Relaxed structures: La2CoIr3B4C2

The Co and Ir atoms of La2CoIr3B4C2 were arranged in different patterns on the sites that they share. All patterns used one cell of 24 atoms with 8 of these sites, and the atoms and the lattice relaxed.

La2CoIr3B4C2 (P42/mcm), relaxed in PBEsol (VASP):
{"group": "P4_2/mcm", "cell": {"a": 5.376, "c": 10.39}, "sites": [["B", "8o", 0.2441, 0.2441, 0.3541], ["C", "4j", 0.2435, 0.2435, 0.5], ["Co", "2b", 0, 0, 0.25], ["Ir", "2d", 0.5, 0.5, 0.25], ["Ir", "4e", 0, 0.5, 0.25], ["La", "4i", 0.2522, 0.2522, 0]]}

La2CoIr3B4C2 (P-4m2), relaxed in r2SCAN (VASP):
{"group": "P-4m2", "cell": {"a": 3.834, "c": 10.429}, "sites": [["B", "2g", 0, 0.5, 0.6004], ["B", "2g", 0, 0.5, 0.8913], ["C", "2g", 0, 0.5, 0.7455], ["Co", "1c", 0.5, 0.5, 0.5], ["Ir", "1a", 0, 0, 0], ["Ir", "1b", 0.5, 0.5, 0], ["Ir", "1d", 0, 0, 0.5], ["La", "2g", 0, 0.5, 0.2545]]}

La2CoIr3B4C2 (P-4m2), relaxed in PBEsol (VASP):
{"group": "P-4m2", "cell": {"a": 3.803, "c": 10.382}, "sites": [["B", "2g", 0, 0.5, 0.5997], ["B", "2g", 0, 0.5, 0.8916], ["C", "2g", 0, 0.5, 0.7453], ["Co", "1c", 0.5, 0.5, 0.5], ["Ir", "1a", 0, 0, 0], ["Ir", "1b", 0.5, 0.5, 0], ["Ir", "1d", 0, 0, 0.5], ["La", "2g", 0, 0.5, 0.2545]]}

La2CoIr3B4C2 (P42/nnm), relaxed in PBEsol (VASP):
{"group": "P4_2/nnm", "origin": 2, "cell": {"a": 5.376, "c": 10.402}, "sites": [["B", "8m", 0.003, 0.503, 0.3542], ["C", "4f", 0, 0, 0], ["Co", "2a", 0.25, 0.75, 0.25], ["Ir", "2b", 0.25, 0.75, 0.75], ["Ir", "4c", 0.25, 0.25, 0.25], ["La", "4e", 0, 0, 0.5]]}
